ZrSi6C5Ge2 (R3m)

ZrSi6C5Ge2 was built from SnSi6C5Ge2 (R3m; itself made from SiC by substitution) by replacing Sn by Nb, then replacing Nb by Zr.

The geometry is from PBEsol (VASP, 520 eV cutoff) under symmetry constraints. Values from the machine-learned potential PET-OMAD-S follow a separate relaxation.

Computing times, on virtual CPUs of a shared server
Method | k-points | One run
PBEsol (VASP) | 11×11×11 | 4.1 min on 8 CPUs
r2SCAN (VASP) | 11×11×11 | 23 min on 16 CPUs
PET-OMAD-S | n/a | under 1 s on 1 CPU
One run is the wall time to compute the 14-atom cell from scratch, at fixed geometry with those k-points, plus any analysis of its bands, orbitals and charges, which differs between methods.

A machine-learned potential finds that this structure, once disturbed, distorts and gains at least 106 meV per atom. The density of states is a broadened average over interpolated bands, and can be 20% or more from the value at the Fermi level itself. The formation energy's elemental references include diamond-cubic C.

The crystal is trigonal, R3m (No. 160, hexagonal axes), with a = 3.131 Å, c = 67.120 Å. Its sites are C 3a (0, 0, 0.0140), 3a (0, 0, 0.7180), 3a (0, 0, 0.4339), 3a (0, 0, 0.1376), 3a (0, 0, 0.8415); Si 3a (0, 0, 0.0430), 3a (0, 0, 0.4616), 3a (0, 0, 0.1657), 3a (0, 0, 0.8697), 3a (0, 0, 0.6068), 3a (0, 0, 0.3390); Ge 3a (0, 0, 0.5653), 3a (0, 0, 0.3021); Zr 3a (0, 0, 0.7519).

At 0 K, PET-OMAD-S finds it unstable against strain. In PBEsol it is unstable against its elements.

Property | PBEsol | PET-OMAD-S
Formation energy (eV/atom) | 0.110 | 0.110
Volume per atom (Å³) | 13.56 | 13.71
Density of states within 0.4 eV of E_F (states/eV per atom) | 0.23 | n/a

It has no band gap in PBEsol. The tight-binding model GFN1-xTB has no result, as it relaxes the crystal to another structure.